CaCdCr2O6 (Pmc21)

The starting structure is that of CdTiO3 (Pmc21), with Ti replaced by Cr, and the Cd on one of its sites replaced by Ca.

Method
VASP relaxed the atoms and the lattice in PBE+U, with PBE PAW potentials (O, Ca_pv, Cr_pv, Cd), a 520 eV cutoff, Gaussian smearing of 0.05 eV, U = 3.7 eV on Cr d and 3×4×4 k-points along the computed cell's own vectors. r2SCAN was run once at that geometry, with no U, from the same starting spins. Its potential for Cr has the 3p shell in the core. The spins are collinear and spin–orbit coupling is left out, so no moment has an orbital part. An atom's moment is the part within a sphere round it, so the atoms' moments needn't add up to the cell's. In a test, such moments on V to Ni lay typically 0.2 to 0.4 μB from measured ordered moments. In a test, a search of spin orders like the one below ended with antiparallel spins for three in four known antiferromagnets, and with parallel ones for seven in eight ferromagnets.

Computing times, on virtual CPUs of a shared server
Method | k-points | Work | Runs | Total CPU time
PBE+U (VASP) | 3×4×4 | 1 cell of 20 atoms, relaxed | 5 | 5 h
r2SCAN (VASP) | 3×4×4 | 1 cell of 20 atoms, fixed geometry | 1 | 41 min
A total includes any relaxation, mostly from another method's geometry, and further runs for band edges, spin states, other properties or references, whose cells and meshes can differ.

The PBE+U formation energy is against the pure elements, each relaxed by the same method but with no U on Cr. It includes the fitted corrections of Wang et al. (2021) that the Materials Project uses: −0.687 eV for each O and −1.999 eV for each Cr. In a test on known compounds, such values lay typically 0.05 eV per atom from measured enthalpies, and over 0.18 in one case of ten. It doesn't show whether the crystal is stable against other compounds.

Results
Net spin moment of the 20-atom cell: PBE+U gives 8.00 μB, r2SCAN gives 8.01 μB
Formation energy: PBE+U gives −2.165 eV/atom
Volume: PBE+U gives 10.93 Å³ per atom

In PBE+U the state given has parallel spins, and a gap at the computed k-points. Its spins started with sizes of 4 μB on Cr. The crystal was first relaxed from a start with parallel spins, and two other patterns of signs were then tried at that geometry. The first state is the one given. The nearest other had antiparallel spins that cancel, and lay 4 meV per atom of Cr above it. So small a difference leaves the true order open. The relaxation kept the symmetry of the atoms and their starting spins. Any distortions of under 0.02 Å were then averaged out.

Structure
The crystal is orthorhombic (Pmc21). Its 20-atom cell in POSCAR format:
CaCdCr2O6
1.0
7.5714 0 0
0 5.3573 0
0 0 5.388
O Ca Cr Cd
12 2 4 2
Direct
0.7911 0.0538 0.8559
0.2089 0.9462 0.3559
0.7911 0.9462 0.3559
0.2089 0.0538 0.8559
0.7027 0.4535 0.434
0.2973 0.5465 0.934
0.7027 0.5465 0.934
0.2973 0.4535 0.434
0.5 0.1691 0.1294
0.5 0.8309 0.6294
0 0.3397 0.1734
0 0.6603 0.6734
0.5 0.2574 0.6934
0.5 0.7426 0.1934
0.2503 0.7463 0.6489
0.7497 0.2537 0.1489
0.2503 0.2537 0.1489
0.7497 0.7463 0.6489
0 0.7576 0.1162
0 0.2424 0.6162

Spin moments in μB, in the same order of atoms:
PBE+U: −0.08 −0.08 −0.08 −0.08 −0.08 −0.08 −0.08 −0.08 −0.06 −0.06 −0.07 −0.07 0.01 0.01 2.19 2.19 2.19 2.19 0.01 0.01
r2SCAN: −0.07 −0.07 −0.07 −0.07 −0.07 −0.07 −0.07 −0.07 −0.04 −0.04 −0.06 −0.06 0.01 0.01 2.15 2.15 2.15 2.15 0.01 0.01